Relaxed structures: PbGe2C

Films of PbGe2C with (11-20) faces were cut to different thicknesses. Each has the bulk's composition, and bare surfaces. Indices refer to the conventional cell of the ordered crystal (P-6m2). The in-plane lattice was held at the bulk's, and all atoms relaxed.

The (11-20) surface of PbGe2C (P-6m2), 3.9 Å film, relaxed in PBE:
16
Lattice="13.0009 0 0 0 6.8049 0 0 0 14.9644" pbc="T T F"
Ge 1.238 1.262 6.015
Ge 11.763 1.262 6.015
Pb 4.894 5.529 6.466
Pb 8.107 5.529 6.466
C 4.002 3.482 6.943
C 8.999 3.482 6.943
Ge 2.144 3.338 7.064
Ge 10.857 3.338 7.064
Ge 2.144 6.74 7.901
Ge 10.857 6.74 7.901
C 4.002 0.079 8.021
C 8.999 0.079 8.021
Pb 4.894 2.126 8.498
Pb 8.107 2.126 8.498
Ge 1.238 4.664 8.949
Ge 11.763 4.664 8.949

The (11-20) surface of PbGe2C (P-6m2), 5.9 Å film, relaxed in PBE:
24
Lattice="13.0009 0 0 0 6.8049 0 0 0 16.9288" pbc="T T F"
Ge 1.246 0.431 5.894
Ge 11.755 0.431 5.894
Ge 1.318 2.914 6.027
Ge 11.683 2.914 6.027
Pb 3.816 5.878 6.392
Pb 9.185 5.878 6.392
C 2.633 3.849 7.02
C 10.368 3.849 7.02
Ge 1.68 0.344 8.464
C 3.606 0.312 8.464
C 9.395 0.312 8.464
Ge 11.321 0.344 8.464
Pb 4.246 2.653 8.464
Pb 8.755 2.653 8.464
Ge 1.431 4.57 8.464
Ge 11.57 4.57 8.464
C 2.633 3.849 9.908
C 10.368 3.849 9.908
Pb 3.816 5.878 10.537
Pb 9.185 5.878 10.537
Ge 1.318 2.914 10.902
Ge 11.683 2.914 10.902
Ge 1.246 0.431 11.035
Ge 11.755 0.431 11.035

The (11-20) surface of PbGe2C (P-6m2), 7.9 Å film, relaxed in PBE:
32
Lattice="13.0009 0 0 0 6.8049 0 0 0 18.8932" pbc="T T F"
Ge 1.305 0.257 5.678
Ge 11.696 0.257 5.678
Ge 1.306 2.628 6.407
Ge 11.695 2.628 6.407
Pb 3.964 5.611 6.375
Pb 9.037 5.611 6.375
C 2.517 3.845 7.239
C 10.484 3.845 7.239
C 3.863 0.215 8.337
C 9.138 0.215 8.337
Ge 1.934 0.425 8.268
Ge 11.067 0.425 8.268
Pb 4.472 2.646 8.416
Pb 8.529 2.646 8.416
Ge 1.24 4.787 8.42
Ge 11.761 4.787 8.42
Ge 1.24 1.384 10.473
Ge 11.761 1.384 10.473
Pb 4.472 6.048 10.477
Pb 8.529 6.048 10.477
C 3.863 3.617 10.556
C 9.138 3.617 10.556
Ge 1.934 3.828 10.625
Ge 11.067 3.828 10.625
C 2.517 0.443 11.654
C 10.484 0.443 11.654
Pb 3.964 2.209 12.518
Pb 9.037 2.209 12.518
Ge 1.306 6.03 12.487
Ge 11.695 6.03 12.487
Ge 1.305 3.66 13.215
Ge 11.696 3.66 13.215

The (11-20) surface of PbGe2C (P-6m2), 9.8 Å film, relaxed in PBE:
40
Lattice="13.0009 0 0 0 6.8049 0 0 0 20.8576" pbc="T T F"
Ge 1.308 0.182 5.928
Ge 11.693 0.182 5.928
Ge 1.311 2.626 6.266
Ge 11.69 2.626 6.266
Pb 4.007 5.578 6.379
Pb 8.994 5.578 6.379
C 2.526 3.805 7.128
C 10.475 3.805 7.128
Pb 4.609 2.547 8.281
Pb 8.392 2.547 8.281
C 3.958 0.165 8.42
C 9.042 0.165 8.42
Ge 1.267 4.672 8.374
Ge 11.734 4.672 8.374
Ge 2.026 0.268 8.485
Ge 10.975 0.268 8.485
Ge 1.189 1.515 10.429
Ge 11.812 1.515 10.429
C 4.169 3.581 10.429
C 8.832 3.581 10.429
Ge 2.244 3.719 10.429
Ge 10.757 3.719 10.429
Pb 4.874 5.942 10.429
Pb 8.126 5.942 10.429
C 3.958 0.165 12.438
C 9.042 0.165 12.438
Ge 2.026 0.268 12.373
Ge 10.975 0.268 12.373
Ge 1.267 4.672 12.483
Ge 11.734 4.672 12.483
Pb 4.609 2.547 12.577
Pb 8.392 2.547 12.577
C 2.526 3.805 13.73
C 10.475 3.805 13.73
Pb 4.007 5.578 14.479
Pb 8.994 5.578 14.479
Ge 1.311 2.626 14.592
Ge 11.69 2.626 14.592
Ge 1.308 0.182 14.93
Ge 11.693 0.182 14.93
